Computed properties of Ag2InGaO4 (P2/m)

This crystal was derived from Cu2InAlO4 (P2/m; itself made from CuInO2 by substitution) by replacing Al by Ga, then replacing Cu by Ag.

PBEsol: plane-wave DFT (VASP), gave the structure
G0W0@PBEsol: many-body GW (VASP), at the PBEsol geometry
MACE-MPA-0: machine-learned potential, relaxed for itself
r2SCAN+D4: meta-GGA DFT (VASP), relaxed for itself

Computing times, on virtual CPUs of a shared server
Method | k-points | One run
PBEsol (VASP) | 5×8×4 | 1.8 min on 1 CPU
r2SCAN+D4 (VASP) | 5×8×4 | 3.4 min on 2 CPUs
r2SCANh (VASP) | 3×5×3 | 4.1 min on 8 CPUs
G0W0@PBEsol (VASP) | 2×4×2 | 18 min on 16 CPUs
MACE-MPA-0 | n/a | under 1 s on 1 CPU
One run is the wall time to compute the 8-atom cell from scratch, at fixed geometry with those k-points, plus any analysis of its bands, orbitals and charges, which differs between methods.

The G0W0@PBEsol gap is rough, as its k-mesh is coarse.

The crystal is monoclinic (P2/m). Its primitive cell in POSCAR format:
Ag2InGaO4
1.0
5.4501 0 -0.0194
0 3.1303 0
-1.8349 0 6.2179
O Ga Ag In
4 1 2 1
Direct
0.8666 0 0.6685
0.1334 0 0.3315
0.4084 0.5 0.6666
0.5916 0.5 0.3334
0.5 0 0.5
0 0 0
0.5 0.5 0
0 0.5 0.5

In has 6 O at 2.15 to 2.18 Å; Ga has 6 O at 1.98 to 2.04 Å.

Band gap (eV): PBEsol gives 0.34, G0W0@PBEsol gives 1.49, r2SCAN+D4 gives 0.79
Formation energy (eV/atom): PBEsol gives −1.192, MACE-MPA-0 gives −1.254
Volume per atom (Å³): PBEsol gives 13.25, MACE-MPA-0 gives 13.95, r2SCAN+D4 gives 13.24
Bulk modulus (GPa): PBEsol gives 138, MACE-MPA-0 gives 113, r2SCAN+D4 gives 144
Harmonic-mean electron mass (m_e): PBEsol gives 0.307
Harmonic-mean hole mass (m_e): PBEsol gives 0.66
Shear modulus (GPa): PBEsol gives 39, MACE-MPA-0 gives 41, r2SCAN+D4 gives 39

In PBEsol the gap is indirect; the valence edge is mainly Ag d and O p.

At 0 K, PBEsol finds no imaginary vibration at the zone centre.